Computed properties of TaTiSi (P-62m)

TaTiSi was modelled from ZrTiSi (P-62m) by replacing Zr by Ta.

Method
r2SCAN: meta-GGA DFT (our DFT code), gave the structure
HSE06: hybrid DFT (our DFT code), relaxed for itself
PBEsol: plane-wave DFT (our DFT code), relaxed for itself

Computing times, on virtual CPUs of a shared AMD EPYC server
Method | k-points | One run
r2SCAN (our DFT code) | 5×5×9 | 34 s on 1 CPU
PBEsol (our DFT code) | 5×5×9 | 23 s on 1 CPU
r2SCAN+rVV10 (our DFT code) | 5×5×9 | 17 s on 1 CPU
mBEEF (VASP) | 5×5×9 | not given
HSE06 (our DFT code) | 5×5×9 | 61 s on 4 CPUs
HISS (our DFT code) | 5×5×9 | 71 s on 4 CPUs
One run is the wall time to compute the 9-atom cell from scratch, at fixed geometry with those k-points, plus any analysis of its bands, orbitals and charges, which differs between methods.

The resistivity is only the part that phonons cause in a perfect, ordered crystal, by the Boltzmann equation with harmonic phonons and no thermal expansion. In tests, half of 74 compounds measured 1.1 to 2 times r2SCAN's value, or 1.2 to 2.1 times PBEsol's, in part from their defects. A quarter measured more, carbides often several times as much, and a few about a third less than was computed. Spin-orbit coupling is left out, and can matter with Ta: in tests with Ta, W, Re, Ir and Pt, leaving it out put the resistivity 4 to 36% low. The mean over directions is the inverse of the mean conductivity, and is near a polycrystal's value. HSE06 tends to make a metal's bands too wide and its moments too large, so a GGA is often nearer to measurement.

Structure
The crystal is hexagonal, P-62m (No. 189), with a = 6.767 Å, c = 3.549 Å. Its sites are Si 1a (0, 0, 0), 2d (1/3, 2/3, 1/2); Ti 3g (0, 0.2526, 1/2); Ta 3f (0, 0.5864, 0).

Stability
At 0 K, r2SCAN finds no imaginary vibration in a supercell of 144 atoms.

Properties
Property | Method and value
Formation energy (eV/atom) | r2SCAN gives −0.661, HSE06 gives −0.719, PBEsol gives −0.672
Volume per atom (Å³) | r2SCAN gives 15.64, HSE06 gives 15.55, PBEsol gives 15.39
Resistivity from phonons at 300 K (mean over directions), in μΩ cm | r2SCAN gives 94.1
Bulk modulus (GPa) | PBEsol gives 191

It has no band gap in r2SCAN, and the states at the Fermi level are mainly Ti d and Ta d. It has none in HSE06 or HISS either. BLYP in the program VASP disagrees on the formation energy, giving −0.450 eV/atom.